Trigonal Sn4S5Se2Te from first principles

The starting structure is that of SnS2 (P6_3mc), with 1/8 of the S replaced by Te and 1/4 of the S replaced by Se in one ordered arrangement.

r2SCAN+D3(BJ): meta-GGA DFT (VASP), gave the structure
HSE06+D3(BJ): hybrid DFT (VASP), at the r2SCAN+D3(BJ) geometry
rev-vdW-DF2: plane-wave DFT (VASP), relaxed for itself

Computing times, on virtual CPUs of a shared Intel Xeon server
Method | k-points | One run
r2SCAN+D3(BJ) (VASP) | 11×11×2 | not given
r2SCAN+D3(BJ) (GPAW) | 11×11×2 | 6.4 min on 8 CPUs
rev-vdW-DF2 (VASP) | 11×11×2 | not given
HSE06+D3(BJ) (VASP) | 10×10×2 | not given
One run is the wall time to compute the 12-atom cell from scratch, at fixed geometry with those k-points, plus any analysis of its bands, orbitals and charges, which differs between methods. HSE06+D3(BJ) (VASP) takes its exact exchange from every second k-point along each axis.

The formation energy's elemental references include the S8 molecule. HSE06+D3(BJ) tends to make a metal's bands too wide and its moments too large, so a GGA is often nearer to measurement. The density of states is a broadened average over interpolated bands, and can be 20% or more from the value at the Fermi level itself. The k-mesh alone can make changes of about 3% in the density of states, so its trend here is hardly resolved.

Trigonal, P3m1 (No. 156), with a = 3.751 Å, c = 24.506 Å
S 1b (1/3, 2/3, 0.1321), 1a (0, 0, 0.2521), 1c (2/3, 1/3, 0.8667), 1a (0, 0, 0.5009), 1a (0, 0, 0.7497)
Se 1c (2/3, 1/3, 0.3758), 1b (1/3, 2/3, 0.6246)
Sn 1b (1/3, 2/3, 0.3110), 1c (2/3, 1/3, 0.0735), 1b (1/3, 2/3, 0.8079), 1c (2/3, 1/3, 0.5597)
Te 1a (0, 0, 0.9958)

Method | Formation energy (eV/atom) | Volume per atom (Å³) | Density of states within 0.4 eV of E_F (states/eV per atom)
r2SCAN+D3(BJ) | −0.451 | 24.88 | 0.14
HSE06+D3(BJ) | n/a | n/a | 0.09
rev-vdW-DF2 | −0.386 | 24.85 | 0.19

It has no band gap in r2SCAN+D3(BJ), and the states at the Fermi level are mainly Te p, Sn s and S p. It has none in HSE06+D3(BJ) either.